Crystal record: FeMn2CSi (P4/mmm)

FeMn2CSi was built from FeMn2CSn (P4/mmm; itself made from Mn3SnC by substitution) by replacing Sn by Si.

How was it computed?
We optimised the atoms and lattice with plane-wave PBE in Quantum ESPRESSO, keeping the symmetry. We then ran LDA (VASP) on the result. For comparison we relaxed it with the machine-learned potential PET-OMat-S.

Computing times, on virtual CPUs of a shared server
Method | k-points | One run
PBE (Quantum ESPRESSO) | 9×9×9 | 3.5 min on 8 CPUs
LDA (VASP) | 9×9×9 | not given
TPSS (VASP) | 9×9×9 | not given
PET-OMat-S | n/a | under 1 s on 1 CPU
One run is the wall time to compute the 5-atom cell from scratch, at fixed geometry with those k-points, plus any analysis of its bands, orbitals and charges, which differs between methods.

A machine-learned potential finds that this structure, once disturbed, distorts and gains at least 91 meV per atom. The density of states is a broadened average over interpolated bands, and can be 20% or more from the value at the Fermi level itself. The formation energy's elemental references include diamond-cubic C and antiferromagnetic fcc Mn. The spins were started parallel, and another order may lie lower.

Where are the atoms?
The crystal is tetragonal (P4/mmm). Its primitive cell in fractional coordinates:
a, b, c = 3.73, 3.73, 3.728 Å; α, β, γ = 90°, 90°, 90°
C 0.5 0.5 0.5
Mn 0.5 0 0.5
Mn 0 0.5 0.5
Fe 0.5 0.5 0
Si 0 0 0

What is known of its stability?
At 0 K, PET-OMat-S finds it unstable, with imaginary vibration at the zone centre (down to 85i cm⁻¹).

What does the calculation predict?
Property | PBE | PET-OMat-S | LDA
Formation energy (eV/atom) | −0.146 | −0.149 | n/a
Spin moment per atom (μB) | 0.42 | n/a | 0.37
Volume per atom (Å³) | 10.38 | 10.33 | n/a
Bulk modulus (GPa) | n/a | 219 | n/a
Density of states at E_F (states/eV per atom) | 0.80 | n/a | 0.91

It has no band gap in PBE, and the states at the Fermi level are mainly Mn d and Fe d.